Relaxed structures: CoSe2

The amount of Te in CoSe2 was varied, by putting it in place of one Se atom in cells of 24 and 12 atoms. In each cell the atoms and the lattice relaxed.

Te substituting for Se in CoSe2 (Pa-3), 6.25% Te, spin-polarized, relaxed in PBE (Quantum ESPRESSO):
{"group": "R3", "cell": {"a": 8.334, "c": 20.27}, "sites": [["Co", "3a", 0, 0, 0.4999], ["Co", "3a", 0, 0, 0.9996], ["Co", "9b", 0.0013, 0.5007, 0.9998], ["Co", "9b", 0.1718, 0.8277, 0.8339], ["Se", "3a", 0, 0, 0.1885], ["Se", "3a", 0, 0, 0.3142], ["Se", "3a", 0, 0, 0.683], ["Se", "9b", 0.0033, 0.2538, 0.9381], ["Se", "9b", 0.0837, 0.4163, 0.1044], ["Se", "9b", 0.0843, 0.6695, 0.2287], ["Se", "9b", 0.0852, 0.6688, 0.7287], ["Te", "3a", 0, 0, 0.814]]}

Te substituting for Se in CoSe2 (Pa-3), 12.5% Te, spin-polarized, relaxed in PBE (Quantum ESPRESSO):
{"group": "R3", "cell": {"a": 8.397, "c": 10.14}, "sites": [["Co", "3a", 0, 0, 0.0009], ["Co", "9b", 0.1711, 0.3431, 0.3329], ["Se", "3a", 0, 0, 0.6309], ["Se", "9b", 0.0017, 0.7482, 0.1237], ["Se", "9b", 0.0854, 0.4151, 0.5432], ["Te", "3a", 0, 0, 0.3688]]}
